Relaxed structures: La6GeP2Te3

One point defect at a time was put into La6GeP2Te3: Te vacancy (site 1 of 2); La vacancy (next to 2 Ge, 1 P and 3 Te). The perfect cell has 36 atoms. Its lattice was held, and the atoms relaxed.

La6GeP2Te3 (P-1), relaxed in r2SCAN (our DFT code):
{"group": "P-1", "cell": {"a": 4.423, "b": 9.036, "c": 10.065, "alpha": 104.74, "beta": 102.69, "gamma": 90.0}, "sites": [["Ge", "1a", 0, 0, 0], ["La", "2i", 0.161, 0.1018, 0.3215], ["La", "2i", 0.1738, 0.5654, 0.3478], ["La", "2i", 0.4929, 0.7637, 0.9858], ["P", "2i", 0.332, 0.6645, 0.6641], ["Te", "1c", 0, 0.5, 0], ["Te", "2i", 0.3332, 0.1676, 0.6666]]}

La6GeP2Te3 (P-1), relaxed in PBEsol (our DFT code):
{"group": "P-1", "cell": {"a": 4.354, "b": 8.894, "c": 9.908, "alpha": 75.26, "beta": 77.31, "gamma": 90.0}, "sites": [["Ge", "1a", 0, 0, 0], ["La", "2i", 0.162, 0.1016, 0.6764], ["La", "2i", 0.1736, 0.5659, 0.6527], ["La", "2i", 0.4928, 0.7616, 0.0145], ["P", "2i", 0.3321, 0.6649, 0.3358], ["Te", "1c", 0, 0.5, 0], ["Te", "2i", 0.3337, 0.1677, 0.3324]]}

La6GeP2Te3 (P-1), relaxed in LDA (CP2K):
{"group": "P-1", "cell": {"a": 4.336, "b": 8.865, "c": 9.872, "alpha": 104.78, "beta": 102.69, "gamma": 90.0}, "sites": [["Ge", "1a", 0, 0, 0], ["La", "2i", 0.1619, 0.1016, 0.3233], ["La", "2i", 0.1736, 0.5658, 0.3475], ["La", "2i", 0.4929, 0.7619, 0.9857], ["P", "2i", 0.3323, 0.6652, 0.6646], ["Te", "1c", 0, 0.5, 0], ["Te", "2i", 0.3336, 0.1677, 0.6675]]}

A neutral Te vacancy (site 1 of 2) in La6GeP2Te3 (P-1), 36-atom cell, relaxed in r2SCAN (our DFT code):
{"group": "P-1", "cell": {"a": 10.061, "b": 10.065, "c": 12.645, "alpha": 88.39, "beta": 70.47, "gamma": 71.02}, "sites": [["Ge", "1d", 0.5, 0, 0], ["Ge", "2i", 0.1612, 0.0006, 0.3343], ["La", "2i", 0.0451, 0.3222, 0.3527], ["La", "2i", 0.0669, 0.3473, 0.869], ["La", "2i", 0.1628, 0.9833, 0.5748], ["La", "2i", 0.1713, 0.0144, 0.0896], ["La", "2i", 0.2691, 0.6524, 0.7973], ["La", "2i", 0.288, 0.6771, 0.3135], ["La", "2i", 0.3781, 0.3227, 0.0207], ["La", "2i", 0.3986, 0.3494, 0.5377], ["La", "2i", 0.49, 0.9844, 0.2432], ["P", "2i", 0.0536, 0.336, 0.1108], ["P", "2i", 0.2811, 0.6611, 0.5557], ["P", "2i", 0.3877, 0.3356, 0.7779], ["Te", "2i", 0.0597, 0.3305, 0.6104], ["Te", "2i", 0.17, 0.0003, 0.8307], ["Te", "2i", 0.2765, 0.667, 0.0555], ["Te", "2i", 0.3899, 0.3303, 0.2804]]}

A neutral Te vacancy (site 1 of 2) in La6GeP2Te3 (P-1), 36-atom cell, relaxed in PBEsol (our DFT code):
{"group": "P-1", "cell": {"a": 9.902, "b": 9.908, "c": 12.447, "alpha": 88.39, "beta": 70.48, "gamma": 71.03}, "sites": [["Ge", "1d", 0.5, 0, 0], ["Ge", "2i", 0.1601, 0.0002, 0.3344], ["La", "2i", 0.0449, 0.3243, 0.3529], ["La", "2i", 0.0668, 0.3469, 0.8686], ["La", "2i", 0.1641, 0.9825, 0.5752], ["La", "2i", 0.1696, 0.0148, 0.0887], ["La", "2i", 0.2694, 0.6532, 0.7974], ["La", "2i", 0.288, 0.6743, 0.3127], ["La", "2i", 0.3777, 0.325, 0.0213], ["La", "2i", 0.3982, 0.3501, 0.5378], ["La", "2i", 0.4905, 0.9837, 0.2432], ["P", "2i", 0.0539, 0.3358, 0.1108], ["P", "2i", 0.2808, 0.6614, 0.5552], ["P", "2i", 0.3884, 0.3355, 0.7779], ["Te", "2i", 0.0603, 0.3292, 0.6101], ["Te", "2i", 0.1702, 0.0005, 0.8305], ["Te", "2i", 0.2761, 0.6682, 0.0554], ["Te", "2i", 0.3902, 0.3287, 0.2804]]}

A neutral Te vacancy (site 1 of 2) in La6GeP2Te3 (P-1), 36-atom cell, relaxed in LDA (CP2K):
{"group": "P-1", "cell": {"a": 9.868, "b": 9.872, "c": 12.401, "alpha": 88.35, "beta": 70.43, "gamma": 71.0}, "sites": [["Ge", "1d", 0.5, 0, 0], ["Ge", "2i", 0.1595, 0.0003, 0.3343], ["La", "2i", 0.0452, 0.3239, 0.3529], ["La", "2i", 0.0672, 0.3469, 0.8685], ["La", "2i", 0.1641, 0.9826, 0.5752], ["La", "2i", 0.1698, 0.0145, 0.0886], ["La", "2i", 0.2694, 0.6531, 0.7975], ["La", "2i", 0.288, 0.6745, 0.3126], ["La", "2i", 0.3776, 0.3248, 0.0214], ["La", "2i", 0.3982, 0.3501, 0.538], ["La", "2i", 0.4901, 0.984, 0.2431], ["P", "2i", 0.0541, 0.3355, 0.1108], ["P", "2i", 0.2805, 0.6613, 0.5553], ["P", "2i", 0.3886, 0.3353, 0.7782], ["Te", "2i", 0.0603, 0.3293, 0.6101], ["Te", "2i", 0.1703, 0.0006, 0.8304], ["Te", "2i", 0.2761, 0.668, 0.0555], ["Te", "2i", 0.3902, 0.3288, 0.2806]]}

A neutral La vacancy (next to 2 Ge, 1 P and 3 Te) in La6GeP2Te3 (P-1), 36-atom cell, relaxed in r2SCAN (our DFT code):
35
Lattice="2.3627 4.4231 -8.7218 -9.8186 -2.2115 -0.0063 -2.3627 8.8461 8.7218" pbc="T T T"
P -4.95 4.429 -5.819
La -2.054 4.377 -4.923
Te 1.149 4.419 -4.353
Te -8.635 6.622 -4.344
La -5.468 2.191 -3.799
La -5.373 6.631 -3.81
P -2.676 2.218 -3
P -2.496 6.622 -2.938
La 0.442 6.593 -2.045
La 0.447 11.092 -2.037
Te -6.112 -0.008 -1.477
Te -6.121 4.435 -1.465
Te -6.124 8.836 -1.472
La -2.866 0.059 -0.917
La -2.853 4.371 -0.911
La -2.897 8.842 -0.884
Ge -9.808 6.632 -0.008
Ge -9.828 2.287 0.077
Ge -9.822 10.975 0.07
La -6.922 2.189 0.824
La -6.925 11.079 0.826
La -6.902 6.637 0.882
Te -3.685 11.063 1.434
Te -3.68 2.211 1.459
Te -3.679 6.632 1.453
La -10.245 -0.013 2.021
La -10.262 4.443 2.092
La -10.276 8.842 2.091
P -7.292 4.427 2.93
P -7.293 8.835 2.92
La -4.423 4.426 3.784
La -4.4 8.895 3.802
Te -10.983 6.661 4.394
La -7.754 6.653 4.948
P -4.849 6.646 5.785

A neutral La vacancy (next to 2 Ge, 1 P and 3 Te) in La6GeP2Te3 (P-1), 36-atom cell, relaxed in PBEsol (our DFT code):
35
Lattice="2.3255 4.3542 -8.5844 -9.6654 -2.1771 -0.0065 -2.3255 8.7083 8.5844" pbc="T T T"
P -4.876 4.358 -5.725
La -2.022 4.314 -4.849
Te -8.502 6.525 -4.276
Te 1.126 4.301 -4.245
La -5.379 2.16 -3.739
La -5.293 6.53 -3.742
P -2.617 2.181 -2.941
P -2.453 6.517 -2.883
La 0.435 6.498 -2.04
La 0.441 10.915 -2.04
Te -6.066 -0.009 -1.467
Te -6.041 8.705 -1.451
Te -6.04 4.362 -1.443
La -2.87 0.054 -0.907
La -2.851 4.302 -0.897
La -2.876 8.707 -0.876
Ge -9.65 6.53 -0.015
Ge -9.67 10.847 0.042
Ge -9.671 2.211 0.069
La -6.773 2.155 0.828
La -6.776 10.908 0.824
La -6.765 6.535 0.862
Te -3.607 2.173 1.444
Te -3.603 6.528 1.429
Te -3.607 10.897 1.408
La -10.095 -0.02 2.058
La -10.097 4.371 2.071
La -10.106 8.715 2.059
P -7.184 4.357 2.871
P -7.181 8.705 2.859
La -4.351 4.356 3.722
La -4.329 8.753 3.731
Te -10.809 6.578 4.323
La -7.631 6.548 4.862
P -4.771 6.547 5.697

A neutral La vacancy (next to 2 Ge, 1 P and 3 Te) in La6GeP2Te3 (P-1), 36-atom cell, relaxed in LDA (CP2K):
35
Lattice="2.3203 4.3357 -8.5557 -9.6312 -2.1678 -0.0031 -2.3203 8.6714 8.5557" pbc="T T T"
Ge -7.311 2.155 -8.531
P -4.86 4.338 -5.703
La -2.012 4.297 -4.832
Te -8.471 6.5 -4.26
Te 1.128 4.267 -4.216
La -5.352 2.152 -3.72
La -5.272 6.501 -3.724
P -2.585 2.171 -2.922
P -2.439 6.488 -2.868
La 0.436 6.474 -2.034
La 0.44 10.869 -2.038
Te -6.058 -0.009 -1.464
Te -6.019 4.343 -1.433
Te -6.022 8.669 -1.443
La -2.872 0.052 -0.904
La -2.842 4.282 -0.892
La -2.867 8.671 -0.873
Ge -9.618 6.505 -0.011
Ge -9.629 2.18 0.056
La -6.746 2.145 0.832
La -6.75 10.861 0.829
La -6.744 6.508 0.864
Te -3.592 2.163 1.44
Te -3.591 6.5 1.425
Te -3.595 10.85 1.406
La -10.072 8.686 2.049
La -10.064 -0.026 2.069
La -10.063 4.349 2.065
P -7.162 8.672 2.849
P -7.165 4.337 2.861
La -4.339 4.338 3.712
La -4.317 8.714 3.719
Te -10.77 6.557 4.306
La -7.606 6.521 4.847
P -4.755 6.521 5.683
